Relaxed structures: Hf3NbC4

In Hf3NbC4, one C atom in 16 (next to 6 Hf) was replaced by N, P or S. All runs used one cell of 32 atoms, in which the atoms and the lattice relaxed.

P substituting for C (next to 6 Hf) in Hf3NbC4 (R-3m), 1 in 16, relaxed in r2SCAN:
{"group": "R3m", "cell": {"a": 6.559, "c": 32.134}, "sites": [["C", "3a", 0, 0, 0.1231], ["C", "3a", 0, 0, 0.3734], ["C", "3a", 0, 0, 0.6282], ["C", "9b", 0, 0.5, 0.8757], ["C", "9b", 0.0007, 0.5003, 0.1238], ["C", "9b", 0.1671, 0.3341, 0.7068], ["C", "9b", 0.1672, 0.3344, 0.9607], ["Hf", "3a", 0, 0, 0.2506], ["Hf", "3a", 0, 0, 0.5001], ["Hf", "3a", 0, 0, 0.7485], ["Hf", "9b", 0.0144, 0.5072, 0.254], ["Hf", "9b", 0.1681, 0.3361, 0.0812], ["Hf", "9b", 0.1735, 0.347, 0.8302], ["Nb", "3a", 0, 0, 0.0007], ["Nb", "9b", 0.0033, 0.5017, 0.0008], ["P", "3a", 0, 0, 0.8756]]}

P substituting for C (next to 6 Hf) in Hf3NbC4 (R-3m), 1 in 16, relaxed in PBE:
{"group": "R3m", "cell": {"a": 6.571, "c": 32.203}, "sites": [["C", "3a", 0, 0, 0.3715], ["C", "3a", 0, 0, 0.6267], ["C", "3a", 0, 0, 0.8771], ["C", "9b", 0, 0.5, 0.1243], ["C", "9b", 0.0008, 0.5004, 0.6267], ["C", "9b", 0.0011, 0.5006, 0.3725], ["C", "9b", 0.167, 0.334, 0.2095], ["Hf", "3a", 0, 0, 0.2516], ["Hf", "3a", 0, 0, 0.4999], ["Hf", "3a", 0, 0, 0.7493], ["Hf", "9b", 0.0027, 0.5014, 0.2522], ["Hf", "9b", 0.0137, 0.5069, 0.5031], ["Hf", "9b", 0.1739, 0.3477, 0.0792], ["Nb", "3a", 0, 0, 0.9993], ["Nb", "9b", 0.1683, 0.3367, 0.3325], ["P", "3a", 0, 0, 0.1243]]}

S substituting for C (next to 6 Hf) in Hf3NbC4 (R-3m), 1 in 16, relaxed in r2SCAN:
{"group": "R3m", "cell": {"a": 6.556, "c": 32.071}, "sites": [["C", "3a", 0, 0, 0.1233], ["C", "3a", 0, 0, 0.3736], ["C", "3a", 0, 0, 0.6282], ["C", "9b", 0.0001, 0.5001, 0.627], ["C", "9b", 0.1667, 0.3334, 0.209], ["C", "9b", 0.167, 0.3339, 0.4576], ["C", "9b", 0.167, 0.3341, 0.7068], ["Hf", "3a", 0, 0, 0.2506], ["Hf", "3a", 0, 0, 0.5002], ["Hf", "3a", 0, 0, 0.7484], ["Hf", "9b", 0.0162, 0.5081, 0.2546], ["Hf", "9b", 0.1682, 0.3364, 0.0809], ["Hf", "9b", 0.1744, 0.3487, 0.8297], ["Nb", "3a", 0, 0, 0.0006], ["Nb", "9b", 0.0027, 0.5014, 0.0009], ["S", "3a", 0, 0, 0.8757]]}

S substituting for C (next to 6 Hf) in Hf3NbC4 (R-3m), 1 in 16, relaxed in PBE:
{"group": "R3m", "cell": {"a": 6.569, "c": 32.144}, "sites": [["C", "3a", 0, 0, 0.3716], ["C", "3a", 0, 0, 0.6266], ["C", "3a", 0, 0, 0.8769], ["C", "9b", 0.0001, 0.5, 0.3729], ["C", "9b", 0.0001, 0.5001, 0.1243], ["C", "9b", 0.0004, 0.5002, 0.8758], ["C", "9b", 0.0007, 0.5003, 0.6267], ["Hf", "3a", 0, 0, 0.2516], ["Hf", "3a", 0, 0, 0.4998], ["Hf", "3a", 0, 0, 0.7492], ["Hf", "9b", 0.0029, 0.5014, 0.2525], ["Hf", "9b", 0.0153, 0.5077, 0.5036], ["Hf", "9b", 0.1747, 0.3494, 0.0787], ["Nb", "3a", 0, 0, 0.9994], ["Nb", "9b", 0.168, 0.336, 0.3325], ["S", "3a", 0, 0, 0.1243]]}
